Relaxed structures: CaPd3Au2

In CaPd3Au2, one Ca atom in 6 was replaced by Sr, Cd or La. All runs used one cell of 36 atoms, in which the atoms and the lattice relaxed.

Sr substituting for Ca in CaPd3Au2 (P6/mmm), 1 in 6, relaxed in r2SCAN:
{"group": "P6/mmm", "cell": {"a": 9.38, "c": 9.007}, "sites": [["Au", "6j", 0, 0.3393, 0], ["Au", "6k", 0, 0.3308, 0.5], ["Ca", "1b", 0, 0, 0.5], ["Ca", "2c", "1/3", "2/3", 0], ["Ca", "2d", "1/3", "2/3", 0.5], ["Pd", "6i", 0, 0.5, 0.2532], ["Pd", "12o", 0.1672, 0.3344, 0.2488], ["Sr", "1a", 0, 0, 0]]}

Sr substituting for Ca in CaPd3Au2 (P6/mmm), 1 in 6, relaxed in PBEsol:
{"group": "P6/mmm", "cell": {"a": 9.293, "c": 8.946}, "sites": [["Au", "6j", 0, 0.339, 0], ["Au", "6k", 0, 0.3308, 0.5], ["Ca", "1b", 0, 0, 0.5], ["Ca", "2c", "1/3", "2/3", 0], ["Ca", "2d", "1/3", "2/3", 0.5], ["Pd", "6i", 0, 0.5, 0.2531], ["Pd", "12o", 0.1671, 0.3343, 0.2488], ["Sr", "1a", 0, 0, 0]]}

Sr substituting for Ca in CaPd3Au2 (P6/mmm), 1 in 6, relaxed in HSE06:
{"group": "P6/mmm", "cell": {"a": 9.423, "c": 9.011}, "sites": [["Au", "6j", 0, 0.3392, 0], ["Au", "6k", 0, 0.3308, 0.5], ["Ca", "1b", 0, 0, 0.5], ["Ca", "2c", "1/3", "2/3", 0], ["Ca", "2d", "1/3", "2/3", 0.5], ["Pd", "6i", 0, 0.5, 0.2531], ["Pd", "12o", 0.1672, 0.3343, 0.2488], ["Sr", "1a", 0, 0, 0]]}

Cd substituting for Ca in CaPd3Au2 (P6/mmm), 1 in 6, relaxed in r2SCAN:
{"group": "P6mm", "cell": {"a": 9.31, "c": 9.066}, "sites": [["Au", "6d", 0, 0.3176, 0.0106], ["Au", "6d", 0, 0.3398, 0.5099], ["Ca", "1a", 0, 0, 0.4543], ["Ca", "2b", "1/3", "2/3", 0.4695], ["Ca", "2b", "1/3", "2/3", 0.9911], ["Cd", "1a", 0, 0, 0.8671], ["Pd", "3c", 0, 0.5, 0.2494], ["Pd", "3c", 0, 0.5, 0.7674], ["Pd", "6e", 0.1676, 0.3351, 0.756], ["Pd", "6e", 0.1679, 0.3358, 0.2638]]}

Cd substituting for Ca in CaPd3Au2 (P6/mmm), 1 in 6, relaxed in PBEsol:
{"group": "P6mm", "cell": {"a": 9.229, "c": 8.995}, "sites": [["Au", "6d", 0, 0.3164, 0.9904], ["Au", "6d", 0, 0.3404, 0.4913], ["Ca", "1a", 0, 0, 0.5381], ["Ca", "2b", "1/3", "2/3", 0.0036], ["Ca", "2b", "1/3", "2/3", 0.5253], ["Cd", "1a", 0, 0, 0.1294], ["Pd", "3c", 0, 0.5, 0.2327], ["Pd", "3c", 0, 0.5, 0.7522], ["Pd", "6e", 0.1676, 0.3352, 0.2456], ["Pd", "6e", 0.1678, 0.3356, 0.7369]]}

Cd substituting for Ca in CaPd3Au2 (P6/mmm), 1 in 6, relaxed in HSE06:
{"group": "P6mm", "cell": {"a": 9.351, "c": 9.087}, "sites": [["Au", "6d", 0, 0.3162, 0.9876], ["Au", "6d", 0, 0.3408, 0.4882], ["Ca", "1a", 0, 0, 0.5543], ["Ca", "2b", "1/3", "2/3", 0.0186], ["Ca", "2b", "1/3", "2/3", 0.5411], ["Cd", "1a", 0, 0, 0.1389], ["Pd", "3c", 0, 0.5, 0.23], ["Pd", "3c", 0, 0.5, 0.7499], ["Pd", "6e", 0.1675, 0.335, 0.2425], ["Pd", "6e", 0.1681, 0.3361, 0.7339]]}

La substituting for Ca in CaPd3Au2 (P6/mmm), 1 in 6, relaxed in r2SCAN:
{"group": "P6/mmm", "cell": {"a": 9.377, "c": 9.003}, "sites": [["Au", "6j", 0, 0.3394, 0], ["Au", "6k", 0, 0.331, 0.5], ["Ca", "1b", 0, 0, 0.5], ["Ca", "2c", "1/3", "2/3", 0], ["Ca", "2d", "1/3", "2/3", 0.5], ["La", "1a", 0, 0, 0], ["Pd", "6i", 0, 0.5, 0.2532], ["Pd", "12o", 0.1661, 0.3322, 0.2482]]}

La substituting for Ca in CaPd3Au2 (P6/mmm), 1 in 6, relaxed in PBEsol:
{"group": "P6/mmm", "cell": {"a": 9.289, "c": 8.943}, "sites": [["Au", "6j", 0, 0.3388, 0], ["Au", "6k", 0, 0.331, 0.5], ["Ca", "1b", 0, 0, 0.5], ["Ca", "2c", "1/3", "2/3", 0], ["Ca", "2d", "1/3", "2/3", 0.5], ["La", "1a", 0, 0, 0], ["Pd", "6i", 0, 0.5, 0.253], ["Pd", "12o", 0.1661, 0.3323, 0.2483]]}

La substituting for Ca in CaPd3Au2 (P6/mmm), 1 in 6, relaxed in HSE06:
{"group": "P6/mmm", "cell": {"a": 9.426, "c": 8.994}, "sites": [["Au", "6j", 0, 0.339, 0], ["Au", "6k", 0, 0.331, 0.5], ["Ca", "1b", 0, 0, 0.5], ["Ca", "2c", "1/3", "2/3", 0], ["Ca", "2d", "1/3", "2/3", 0.5], ["La", "1a", 0, 0, 0], ["Pd", "6i", 0, 0.5, 0.2531], ["Pd", "12o", 0.1659, 0.3318, 0.248]]}
